Relaxed structures: Pb3Hg2Se2Te3

In Pb3Hg2Se2Te3, every Hg atom was replaced by Mg, Zn or Cd. Each began in the structure of Pb3Hg2Se2Te3, and the atoms and the lattice relaxed within its symmetry.

Pb3Hg2Se2Te3 (R3m), unstable to distortion according to a learned potential, relaxed in r2SCAN (VASP):
{"group": "R3m", "cell": {"a": 4.436, "c": 53.527}, "sites": [["Hg", "3a", 0, 0, 0.0997], ["Hg", "3a", 0, 0, 0.8966], ["Pb", "3a", 0, 0, 0.3005], ["Pb", "3a", 0, 0, 0.4953], ["Pb", "3a", 0, 0, 0.699], ["Se", "3a", 0, 0, 0.0028], ["Se", "3a", 0, 0, 0.7994], ["Te", "3a", 0, 0, 0.2019], ["Te", "3a", 0, 0, 0.4056], ["Te", "3a", 0, 0, 0.5992]]}

Pb3Hg2Se2Te3 (R3m), unstable to distortion according to a learned potential, relaxed in PBEsol (VASP):
{"group": "R3m", "cell": {"a": 4.368, "c": 52.348}, "sites": [["Hg", "3a", 0, 0, 0.1013], ["Hg", "3a", 0, 0, 0.898], ["Pb", "3a", 0, 0, 0.3], ["Pb", "3a", 0, 0, 0.5037], ["Pb", "3a", 0, 0, 0.6984], ["Se", "3a", 0, 0, 0.2022], ["Se", "3a", 0, 0, 0.9989], ["Te", "3a", 0, 0, 0.4024], ["Te", "3a", 0, 0, 0.5956], ["Te", "3a", 0, 0, 0.7995]]}

Pb3Mg2Se2Te3 (R3m), relaxed in PBEsol (VASP):
{"group": "R3m", "cell": {"a": 4.301, "c": 52.948}, "sites": [["Mg", "3a", 0, 0, 0.1032], ["Mg", "3a", 0, 0, 0.8992], ["Pb", "3a", 0, 0, 0.3014], ["Pb", "3a", 0, 0, 0.4968], ["Pb", "3a", 0, 0, 0.7007], ["Se", "3a", 0, 0, 0.0006], ["Se", "3a", 0, 0, 0.7954], ["Te", "3a", 0, 0, 0.2014], ["Te", "3a", 0, 0, 0.4052], ["Te", "3a", 0, 0, 0.5959]]}

Pb3Zn2Se2Te3 (R3m), unstable to distortion according to a learned potential, relaxed in PBEsol (VASP):
{"group": "R3m", "cell": {"a": 4.221, "c": 52.362}, "sites": [["Pb", "3a", 0, 0, 0.2989], ["Pb", "3a", 0, 0, 0.5039], ["Pb", "3a", 0, 0, 0.7003], ["Se", "3a", 0, 0, 0.2041], ["Se", "3a", 0, 0, 0.9985], ["Te", "3a", 0, 0, 0.4055], ["Te", "3a", 0, 0, 0.5913], ["Te", "3a", 0, 0, 0.7964], ["Zn", "3a", 0, 0, 0.1028], ["Zn", "3a", 0, 0, 0.8983]]}

Pb3Cd2Se2Te3 (R3m), relaxed in PBEsol (VASP):
{"group": "R3m", "cell": {"a": 4.346, "c": 52.678}, "sites": [["Cd", "3a", 0, 0, 0.1025], ["Cd", "3a", 0, 0, 0.8991], ["Pb", "3a", 0, 0, 0.3017], ["Pb", "3a", 0, 0, 0.4966], ["Pb", "3a", 0, 0, 0.7001], ["Se", "3a", 0, 0, 0.0008], ["Se", "3a", 0, 0, 0.7966], ["Te", "3a", 0, 0, 0.201], ["Te", "3a", 0, 0, 0.4046], ["Te", "3a", 0, 0, 0.597]]}
